Relaxed structures: Zr2MoB6

Films of Zr2MoB6 with (10-10) faces were cut to different thicknesses. Each has the bulk's composition, and bare surfaces. Indices refer to the conventional cell of the ordered crystal (P6/mmm). On the hexagonal axes of the simpler crystal in which Zr and Mo aren't told apart, (10-10) is of the type {11-20}. The in-plane lattice was held at the bulk's, and all atoms relaxed.

The (10-10) surface of Zr2MoB6 (P6/mmm), 4.6 Å film, relaxed in r2SCAN:
9
Lattice="5.362 0 0 0 3.5236 0 0 0 16.0997" pbc="T T F"
Zr 0 0 6.488
B 1.86 1.762 6.589
B 3.502 1.762 6.589
Mo 2.681 0 8.05
B 0.894 1.762 8.05
B 4.468 1.762 8.05
B 1.86 1.762 9.511
B 3.502 1.762 9.511
Zr 0 0 9.611

The (10-10) surface of Zr2MoB6 (P6/mmm), 4.6 Å film, relaxed in PBEsol:
9
Lattice="5.3689 0 0 0 3.443 0 0 0 16.0997" pbc="T T F"
Zr 0 0 6.485
B 1.858 1.721 6.588
B 3.511 1.721 6.588
Mo 2.684 0 8.05
B 0.894 1.721 8.05
B 4.475 1.721 8.05
B 1.858 1.721 9.512
B 3.511 1.721 9.512
Zr 0 0 9.615

The (10-10) surface of Zr2MoB6 (P6/mmm), 9.3 Å film, relaxed in r2SCAN:
18
Lattice="5.362 0 0 0 3.5236 0 0 0 20.7493" pbc="T T F"
Zr 0 0 6.437
B 1.849 1.762 6.555
B 3.513 1.762 6.555
Mo 2.681 0 8.001
B 0.905 1.762 8.023
B 4.457 1.762 8.023
Zr 0 0 9.584
B 1.795 1.762 9.588
B 3.567 1.762 9.588
Zr 2.681 0 11.165
B 0.886 1.762 11.161
B 4.476 1.762 11.161
Mo 0 0 12.748
B 1.776 1.762 12.727
B 3.586 1.762 12.727
B 0.832 1.762 14.194
B 4.53 1.762 14.194
Zr 2.681 0 14.313

The (10-10) surface of Zr2MoB6 (P6/mmm), 9.3 Å film, relaxed in PBEsol:
18
Lattice="5.3689 0 0 0 3.443 0 0 0 20.7493" pbc="T T F"
Zr 0 0 6.444
B 1.849 1.721 6.557
B 3.52 1.721 6.557
Mo 2.684 0 8.016
B 0.906 1.721 8.023
B 4.462 1.721 8.023
Zr 0 0 9.59
B 1.796 1.721 9.589
B 3.573 1.721 9.589
Zr 2.684 0 11.16
B 0.888 1.721 11.161
B 4.481 1.721 11.161
Mo 0 0 12.734
B 1.778 1.721 12.726
B 3.591 1.721 12.726
B 0.835 1.721 14.192
B 4.534 1.721 14.192
Zr 2.684 0 14.305

The (10-10) surface of Zr2MoB6 (P6/mmm), 13.9 Å film, relaxed in r2SCAN:
27
Lattice="5.362 0 0 0 3.5236 0 0 0 25.3988" pbc="T T F"
Zr 0 0 6.438
B 1.849 1.762 6.558
B 3.513 1.762 6.558
Mo 2.681 0 8.007
B 0.903 1.762 8.023
B 4.459 1.762 8.023
Zr 0 0 9.574
B 1.791 1.762 9.588
B 3.571 1.762 9.588
Zr 2.681 0 11.148
B 0.878 1.762 11.171
B 4.484 1.762 11.171
Mo 0 0 12.699
B 1.751 1.762 12.699
B 3.611 1.762 12.699
B 0.878 1.762 14.228
B 4.484 1.762 14.228
Zr 2.681 0 14.251
Zr 0 0 15.825
B 1.791 1.762 15.811
B 3.571 1.762 15.811
Mo 2.681 0 17.392
B 0.903 1.762 17.375
B 4.459 1.762 17.375
B 1.849 1.762 18.84
B 3.513 1.762 18.84
Zr 0 0 18.961

The (10-10) surface of Zr2MoB6 (P6/mmm), 13.9 Å film, relaxed in PBEsol:
27
Lattice="5.3689 0 0 0 3.443 0 0 0 25.3988" pbc="T T F"
Zr 0 0 6.444
B 1.85 1.721 6.56
B 3.519 1.721 6.56
Mo 2.684 0 8.021
B 0.902 1.721 8.021
B 4.467 1.721 8.021
Zr 0 0 9.577
B 1.793 1.721 9.586
B 3.576 1.721 9.586
Zr 2.684 0 11.145
B 0.881 1.721 11.166
B 4.488 1.721 11.166
Mo 0 0 12.699
B 1.76 1.721 12.699
B 3.609 1.721 12.699
B 0.881 1.721 14.232
B 4.488 1.721 14.232
Zr 2.684 0 14.254
Zr 0 0 15.822
B 1.793 1.721 15.812
B 3.576 1.721 15.812
Mo 2.684 0 17.378
B 0.902 1.721 17.378
B 4.467 1.721 17.378
B 1.85 1.721 18.839
B 3.519 1.721 18.839
Zr 0 0 18.955

The (10-10) surface of Zr2MoB6 (P6/mmm), 18.6 Å film, relaxed in r2SCAN:
36
Lattice="5.362 0 0 0 3.5236 0 0 0 30.0484" pbc="T T F"
Zr 0 0 6.443
B 1.849 1.762 6.563
B 3.513 1.762 6.563
Mo 2.681 0 8.011
B 0.904 1.762 8.029
B 4.458 1.762 8.029
Zr 0 0 9.582
B 1.79 1.762 9.593
B 3.572 1.762 9.593
Zr 2.681 0 11.147
B 0.878 1.762 11.176
B 4.484 1.762 11.176
Mo 0 0 12.716
B 1.754 1.762 12.701
B 3.608 1.762 12.701
Zr 2.681 0 14.249
B 0.88 1.762 14.228
B 4.482 1.762 14.228
Zr 0 0 15.799
B 1.801 1.762 15.821
B 3.561 1.762 15.821
Mo 2.681 0 17.332
B 0.927 1.762 17.348
B 4.435 1.762 17.348
Zr 0 0 18.901
B 1.803 1.762 18.873
B 3.559 1.762 18.873
Zr 2.681 0 20.467
B 0.891 1.762 20.455
B 4.471 1.762 20.455
Mo 0 0 22.037
B 1.777 1.762 22.019
B 3.585 1.762 22.019
B 0.832 1.762 23.485
B 4.53 1.762 23.485
Zr 2.681 0 23.605

The (10-10) surface of Zr2MoB6 (P6/mmm), 18.6 Å film, relaxed in PBEsol:
36
Lattice="5.3689 0 0 0 3.443 0 0 0 30.0484" pbc="T T F"
Zr 0 0 6.446
B 1.849 1.721 6.559
B 3.52 1.721 6.559
Mo 2.684 0 8.017
B 0.904 1.721 8.024
B 4.464 1.721 8.024
Zr 0 0 9.58
B 1.792 1.721 9.589
B 3.577 1.721 9.589
Zr 2.684 0 11.142
B 0.882 1.721 11.169
B 4.487 1.721 11.169
Mo 0 0 12.71
B 1.762 1.721 12.698
B 3.607 1.721 12.698
B 0.883 1.721 14.231
B 4.486 1.721 14.231
Zr 2.684 0 14.25
Zr 0 0 15.798
B 1.801 1.721 15.817
B 3.568 1.721 15.817
Mo 2.684 0 17.339
B 0.922 1.721 17.35
B 4.447 1.721 17.35
Zr 0 0 18.907
B 1.803 1.721 18.879
B 3.566 1.721 18.879
Zr 2.684 0 20.468
B 0.893 1.721 20.46
B 4.476 1.721 20.46
Mo 0 0 22.031
B 1.78 1.721 22.025
B 3.589 1.721 22.025
B 0.835 1.721 23.489
B 4.533 1.721 23.489
Zr 2.684 0 23.603
